Relaxed structures: ZnO

Biaxial strain was applied to ZnO in the (001) plane. Positive strain is tensile. The atoms and the rest of the lattice relaxed, so that the only stress is the imposed one.

ZnO (P4/mmm), -1% biaxial strain in the (001) plane, relaxed in rev-vdW-DF2 (VASP) (doubtful):
{"group": "P4/mmm", "cell": {"a": 2.812, "c": 3.565}, "sites": [["O", "1a", 0, 0, 0], ["Zn", "1c", 0.5, 0.5, 0]]}

ZnO (P4/mmm), -2% biaxial strain in the (001) plane, relaxed in rev-vdW-DF2 (VASP) (doubtful):
{"group": "P4/mmm", "cell": {"a": 2.784, "c": 3.557}, "sites": [["O", "1a", 0, 0, 0], ["Zn", "1c", 0.5, 0.5, 0]]}

ZnO (P4/mmm), -3% biaxial strain in the (001) plane, relaxed in rev-vdW-DF2 (VASP) (doubtful):
{"group": "P4/mmm", "cell": {"a": 2.755, "c": 3.549}, "sites": [["O", "1a", 0, 0, 0], ["Zn", "1c", 0.5, 0.5, 0]]}

ZnO (P4/mmm), -3% biaxial strain in the (001) plane, other dimensions held, relaxed in rev-vdW-DF2 (VASP) (doubtful):
{"group": "P4/mmm", "cell": {"a": 2.755, "c": 3.57}, "sites": [["O", "1a", 0, 0, 0], ["Zn", "1c", 0.5, 0.5, 0]]}
